Relaxed structures: Ti4Cu3Al

In Ti4Cu3Al, one Ti atom in 16 (site 2 of 4) was replaced by Nb, Mo or Hf. All runs used one cell of 32 atoms, in which the atoms and the lattice relaxed.

Ti4Cu3Al (P4mm), relaxed in r2SCAN:
{"group": "P4mm", "cell": {"a": 2.998, "c": 13.089}, "sites": [["Al", "1a", 0, 0, 0.4552], ["Cu", "1a", 0, 0, 0.9469], ["Cu", "1b", 0.5, 0.5, 0.0467], ["Cu", "1b", 0.5, 0.5, 0.5622], ["Ti", "1a", 0, 0, 0.1619], ["Ti", "1a", 0, 0, 0.6928], ["Ti", "1b", 0.5, 0.5, 0.3037], ["Ti", "1b", 0.5, 0.5, 0.8306]]}

Ti4Cu3Al (P4mm), relaxed in PBEsol:
{"group": "P4mm", "cell": {"a": 2.977, "c": 13.021}, "sites": [["Al", "1b", 0.5, 0.5, 0.4545], ["Cu", "1a", 0, 0, 0.0468], ["Cu", "1a", 0, 0, 0.5634], ["Cu", "1b", 0.5, 0.5, 0.9465], ["Ti", "1a", 0, 0, 0.3034], ["Ti", "1a", 0, 0, 0.8303], ["Ti", "1b", 0.5, 0.5, 0.1622], ["Ti", "1b", 0.5, 0.5, 0.693]]}

Ti4Cu3Al (P4mm), relaxed in HSE06:
{"group": "P4mm", "cell": {"a": 3.006, "c": 13.118}, "sites": [["Al", "1a", 0, 0, 0.4541], ["Cu", "1a", 0, 0, 0.9468], ["Cu", "1b", 0.5, 0.5, 0.0479], ["Cu", "1b", 0.5, 0.5, 0.5616], ["Ti", "1a", 0, 0, 0.1636], ["Ti", "1a", 0, 0, 0.6945], ["Ti", "1b", 0.5, 0.5, 0.3021], ["Ti", "1b", 0.5, 0.5, 0.8295]]}

Nb substituting for Ti (site 2 of 4) in Ti4Cu3Al (P4mm), 1 in 16, relaxed in r2SCAN:
{"group": "I4mm", "cell": {"a": 5.996, "c": 26.259}, "sites": [["Al", "2a", 0, 0, 0.0237], ["Al", "2a", 0, 0, 0.5224], ["Al", "4b", 0, 0.5, 0.0233], ["Cu", "2a", 0, 0, 0.2768], ["Cu", "2a", 0, 0, 0.7751], ["Cu", "4b", 0, 0.5, 0.276], ["Cu", "8c", 0.2471, 0.2471, 0.9703], ["Cu", "8c", 0.2486, 0.2486, 0.2264], ["Nb", "2a", 0, 0, 0.4032], ["Ti", "2a", 0, 0, 0.1684], ["Ti", "2a", 0, 0, 0.669], ["Ti", "2a", 0, 0, 0.9041], ["Ti", "4b", 0, 0.5, 0.1687], ["Ti", "4b", 0, 0.5, 0.404], ["Ti", "8c", 0.2472, 0.2472, 0.8336], ["Ti", "8c", 0.2489, 0.2489, 0.598]]}

Nb substituting for Ti (site 2 of 4) in Ti4Cu3Al (P4mm), 1 in 16, relaxed in PBEsol:
{"group": "I4mm", "cell": {"a": 5.952, "c": 26.152}, "sites": [["Al", "2a", 0, 0, 0.0241], ["Al", "2a", 0, 0, 0.5227], ["Al", "4b", 0, 0.5, 0.0236], ["Cu", "2a", 0, 0, 0.2769], ["Cu", "2a", 0, 0, 0.7753], ["Cu", "4b", 0, 0.5, 0.2762], ["Cu", "8c", 0.2469, 0.2469, 0.9698], ["Cu", "8c", 0.2487, 0.2487, 0.2263], ["Nb", "2a", 0, 0, 0.4033], ["Ti", "2a", 0, 0, 0.1682], ["Ti", "2a", 0, 0, 0.6688], ["Ti", "2a", 0, 0, 0.9039], ["Ti", "4b", 0, 0.5, 0.1685], ["Ti", "4b", 0, 0.5, 0.4039], ["Ti", "8c", 0.2474, 0.2474, 0.8339], ["Ti", "8c", 0.2488, 0.2488, 0.5981]]}

Nb substituting for Ti (site 2 of 4) in Ti4Cu3Al (P4mm), 1 in 16, relaxed in HSE06:
{"group": "I4mm", "cell": {"a": 6.021, "c": 26.221}, "sites": [["Al", "2a", 0, 0, 0.0242], ["Al", "2a", 0, 0, 0.5229], ["Al", "4b", 0, 0.5, 0.0239], ["Cu", "2a", 0, 0, 0.2769], ["Cu", "2a", 0, 0, 0.7753], ["Cu", "4b", 0, 0.5, 0.2762], ["Cu", "8c", 0.2469, 0.2469, 0.9706], ["Cu", "8c", 0.2487, 0.2487, 0.2258], ["Nb", "2a", 0, 0, 0.4025], ["Ti", "2a", 0, 0, 0.1676], ["Ti", "2a", 0, 0, 0.6681], ["Ti", "2a", 0, 0, 0.9033], ["Ti", "4b", 0, 0.5, 0.1679], ["Ti", "4b", 0, 0.5, 0.4031], ["Ti", "8c", 0.247, 0.247, 0.8342], ["Ti", "8c", 0.2487, 0.2487, 0.5987]]}

Mo substituting for Ti (site 2 of 4) in Ti4Cu3Al (P4mm), 1 in 16, relaxed in r2SCAN:
{"group": "I4mm", "cell": {"a": 5.982, "c": 26.202}, "sites": [["Al", "2a", 0, 0, 0.0199], ["Al", "2a", 0, 0, 0.5249], ["Al", "4b", 0, 0.5, 0.023], ["Cu", "2a", 0, 0, 0.2767], ["Cu", "2a", 0, 0, 0.7761], ["Cu", "4b", 0, 0.5, 0.2767], ["Cu", "8c", 0.2426, 0.2426, 0.4695], ["Cu", "8c", 0.2489, 0.2489, 0.7268], ["Mo", "2a", 0, 0, 0.4009], ["Ti", "2a", 0, 0, 0.1698], ["Ti", "2a", 0, 0, 0.6674], ["Ti", "2a", 0, 0, 0.9048], ["Ti", "4b", 0, 0.5, 0.1687], ["Ti", "4b", 0, 0.5, 0.405], ["Ti", "8c", 0.2452, 0.2452, 0.0976], ["Ti", "8c", 0.2475, 0.2475, 0.8343]]}

Mo substituting for Ti (site 2 of 4) in Ti4Cu3Al (P4mm), 1 in 16, relaxed in PBEsol:
{"group": "I4mm", "cell": {"a": 5.945, "c": 26.049}, "sites": [["Al", "2a", 0, 0, 0.0189], ["Al", "2a", 0, 0, 0.5278], ["Al", "4b", 0, 0.5, 0.0234], ["Cu", "2a", 0, 0, 0.2767], ["Cu", "2a", 0, 0, 0.776], ["Cu", "4b", 0, 0.5, 0.2766], ["Cu", "8c", 0.2375, 0.2375, 0.4692], ["Cu", "8c", 0.2478, 0.2478, 0.7266], ["Mo", "2a", 0, 0, 0.4002], ["Ti", "2a", 0, 0, 0.1704], ["Ti", "2a", 0, 0, 0.6662], ["Ti", "2a", 0, 0, 0.9051], ["Ti", "4b", 0, 0.5, 0.1684], ["Ti", "4b", 0, 0.5, 0.4049], ["Ti", "8c", 0.2413, 0.2413, 0.0979], ["Ti", "8c", 0.2471, 0.2471, 0.8343]]}

Mo substituting for Ti (site 2 of 4) in Ti4Cu3Al (P4mm), 1 in 16, relaxed in HSE06:
{"group": "I4mm", "cell": {"a": 6.011, "c": 26.108}, "sites": [["Al", "2a", 0, 0, 0.0202], ["Al", "2a", 0, 0, 0.5256], ["Al", "4b", 0, 0.5, 0.0238], ["Cu", "2a", 0, 0, 0.277], ["Cu", "2a", 0, 0, 0.7762], ["Cu", "4b", 0, 0.5, 0.2769], ["Cu", "8c", 0.243, 0.243, 0.4698], ["Cu", "8c", 0.2488, 0.2488, 0.7264], ["Mo", "2a", 0, 0, 0.3996], ["Ti", "2a", 0, 0, 0.1691], ["Ti", "2a", 0, 0, 0.6662], ["Ti", "2a", 0, 0, 0.9042], ["Ti", "4b", 0, 0.5, 0.1678], ["Ti", "4b", 0, 0.5, 0.4043], ["Ti", "8c", 0.2447, 0.2447, 0.0983], ["Ti", "8c", 0.2471, 0.2471, 0.8347]]}

Hf substituting for Ti (site 2 of 4) in Ti4Cu3Al (P4mm), 1 in 16, relaxed in r2SCAN:
{"group": "I4mm", "cell": {"a": 6.014, "c": 26.303}, "sites": [["Al", "2a", 0, 0, 0.0264], ["Al", "2a", 0, 0, 0.5225], ["Al", "4b", 0, 0.5, 0.0234], ["Cu", "2a", 0, 0, 0.2761], ["Cu", "2a", 0, 0, 0.7746], ["Cu", "4b", 0, 0.5, 0.2753], ["Cu", "8c", 0.2406, 0.2406, 0.9712], ["Cu", "8c", 0.248, 0.248, 0.2258], ["Hf", "2a", 0, 0, 0.4054], ["Ti", "2a", 0, 0, 0.1677], ["Ti", "2a", 0, 0, 0.6695], ["Ti", "2a", 0, 0, 0.9031], ["Ti", "4b", 0, 0.5, 0.1687], ["Ti", "4b", 0, 0.5, 0.403], ["Ti", "8c", 0.2468, 0.2468, 0.5986], ["Ti", "8c", 0.2479, 0.2479, 0.833]]}

Hf substituting for Ti (site 2 of 4) in Ti4Cu3Al (P4mm), 1 in 16, relaxed in PBEsol:
{"group": "I4mm", "cell": {"a": 5.973, "c": 26.17}, "sites": [["Al", "2a", 0, 0, 0.0274], ["Al", "2a", 0, 0, 0.5224], ["Al", "4b", 0, 0.5, 0.0237], ["Cu", "2a", 0, 0, 0.2763], ["Cu", "2a", 0, 0, 0.7747], ["Cu", "4b", 0, 0.5, 0.2755], ["Cu", "8c", 0.2391, 0.2391, 0.9706], ["Cu", "8c", 0.2476, 0.2476, 0.2257], ["Hf", "2a", 0, 0, 0.4053], ["Ti", "2a", 0, 0, 0.1672], ["Ti", "2a", 0, 0, 0.6696], ["Ti", "2a", 0, 0, 0.9028], ["Ti", "4b", 0, 0.5, 0.1686], ["Ti", "4b", 0, 0.5, 0.4029], ["Ti", "8c", 0.2458, 0.2458, 0.5987], ["Ti", "8c", 0.2479, 0.2479, 0.8331]]}

Hf substituting for Ti (site 2 of 4) in Ti4Cu3Al (P4mm), 1 in 16, relaxed in HSE06:
{"group": "I4mm", "cell": {"a": 6.037, "c": 26.341}, "sites": [["Al", "2a", 0, 0, 0.0274], ["Al", "2a", 0, 0, 0.5232], ["Al", "4b", 0, 0.5, 0.024], ["Cu", "2a", 0, 0, 0.276], ["Cu", "2a", 0, 0, 0.7747], ["Cu", "4b", 0, 0.5, 0.2754], ["Cu", "8c", 0.2397, 0.2397, 0.9716], ["Cu", "8c", 0.2479, 0.2479, 0.2251], ["Hf", "2a", 0, 0, 0.405], ["Ti", "2a", 0, 0, 0.1666], ["Ti", "2a", 0, 0, 0.6689], ["Ti", "2a", 0, 0, 0.9019], ["Ti", "4b", 0, 0.5, 0.1679], ["Ti", "4b", 0, 0.5, 0.4018], ["Ti", "8c", 0.2463, 0.2463, 0.5993], ["Ti", "8c", 0.248, 0.248, 0.8335]]}
